Relaxed structures: RbK2NbO4

Films of RbK2NbO4 with (100) faces were cut to different thicknesses. Each has the bulk's composition, and bare surfaces. Indices refer to the conventional cell of the ordered crystal (I-42m). The in-plane lattice was held at the bulk's, and all atoms relaxed.

The (100) surface of RbK2NbO4 (I-42m), 5.9 Å film, relaxed in PBEsol:
16
Lattice="9.9692 0 0 0 5.9231 0 0 0 18.1266" pbc="T T F"
Rb 4.985 2.962 6.69
O 8.357 2.72 7.351
O 1.613 3.203 7.351
Nb 0 2.962 8.239
K 7.998 0.186 8.271
K 1.971 5.737 8.271
O 5.199 1.471 8.787
O 4.77 4.452 8.787
O 0.215 1.49 9.339
O 9.754 4.433 9.339
Nb 4.985 0 9.888
K 3.014 2.776 9.856
K 6.955 3.147 9.856
O 3.372 0.241 10.776
O 6.597 5.682 10.776
Rb 0 0 11.436

The (100) surface of RbK2NbO4 (I-42m), 8.9 Å film, relaxed in PBEsol:
24
Lattice="9.9692 0 0 0 5.9231 0 0 0 21.0882" pbc="T T F"
O 8.551 2.282 6.603
O 1.419 3.642 6.603
K 7.839 0.094 7.48
K 2.131 5.829 7.48
Nb 0 2.962 7.556
Rb 4.985 2.962 7.818
O 0.735 1.658 8.677
O 9.235 4.265 8.677
O 6.047 1.073 9.454
O 3.922 4.85 9.454
Rb 0 0 10.544
Nb 4.985 0 10.544
K 2.154 2.962 10.544
K 7.815 2.962 10.544
O 3.922 1.073 11.634
O 6.047 4.85 11.634
O 9.235 1.658 12.412
O 0.735 4.265 12.412
Rb 4.985 2.962 13.27
Nb 0 2.962 13.533
K 2.131 0.094 13.609
K 7.839 5.829 13.609
O 1.419 2.282 14.485
O 8.551 3.642 14.485

The (100) surface of RbK2NbO4 (I-42m), 11.8 Å film, relaxed in PBEsol:
32
Lattice="9.9692 0 0 0 5.9231 0 0 0 24.0498" pbc="T T F"
O 8.368 2.712 7.017
O 1.601 3.212 7.017
Rb 4.985 2.962 7.41
K 8.038 0.199 7.886
Nb 0 2.962 7.908
K 1.932 5.724 7.886
O 0.217 1.502 9.04
O 9.752 4.422 9.04
O 5.914 1.2 9.229
O 4.055 4.723 9.229
Nb 4.985 0 10.297
K 7.711 2.941 10.389
K 2.259 2.982 10.389
Rb 0 0 11.242
O 3.746 0.909 11.347
O 6.223 5.014 11.347
O 8.73 2.052 12.703
O 1.239 3.871 12.703
Rb 4.985 2.962 12.808
K 2.726 0.021 13.66
K 7.243 5.902 13.66
Nb 0 2.962 13.753
O 0.93 1.762 14.82
O 9.039 4.162 14.82
O 5.202 1.46 15.01
O 4.767 4.463 15.01
Nb 4.985 0 16.142
K 3.053 2.762 16.163
K 6.916 3.161 16.163
Rb 0 0 16.64
O 3.384 0.25 17.032
O 6.585 5.673 17.032

The (100) surface of RbK2NbO4 (I-42m), 14.8 Å film, relaxed in PBEsol:
40
Lattice="9.9692 0 0 0 5.9231 0 0 0 27.0113" pbc="T T F"
O 8.381 2.635 6.829
O 1.588 3.289 6.829
Rb 4.985 2.962 7.566
K 8.034 0.197 7.687
Nb 0 2.962 7.721
K 1.935 5.726 7.687
O 0.313 1.512 8.838
O 9.656 4.411 8.838
O 6.05 1.063 9.304
O 3.92 4.86 9.304
Nb 4.985 0 10.398
K 2.299 2.972 10.351
K 7.67 2.951 10.351
Rb 0 0 10.947
O 3.932 1.09 11.48
O 6.037 4.833 11.48
O 8.853 1.909 12.465
O 1.116 4.014 12.465
K 2.633 0 13.506
K 7.336 0 13.506
Nb 0 2.962 13.506
Rb 4.985 2.962 13.506
O 1.116 1.909 14.547
O 8.853 4.014 14.547
O 6.037 1.09 15.531
O 3.932 4.833 15.531
Rb 0 0 16.064
Nb 4.985 0 16.613
K 2.299 2.951 16.66
K 7.67 2.972 16.66
O 3.92 1.063 17.708
O 6.05 4.86 17.708
O 9.656 1.512 18.173
O 0.313 4.411 18.173
K 1.935 0.197 19.324
Nb 0 2.962 19.291
K 8.034 5.726 19.324
Rb 4.985 2.962 19.445
O 1.588 2.635 20.182
O 8.381 3.289 20.182
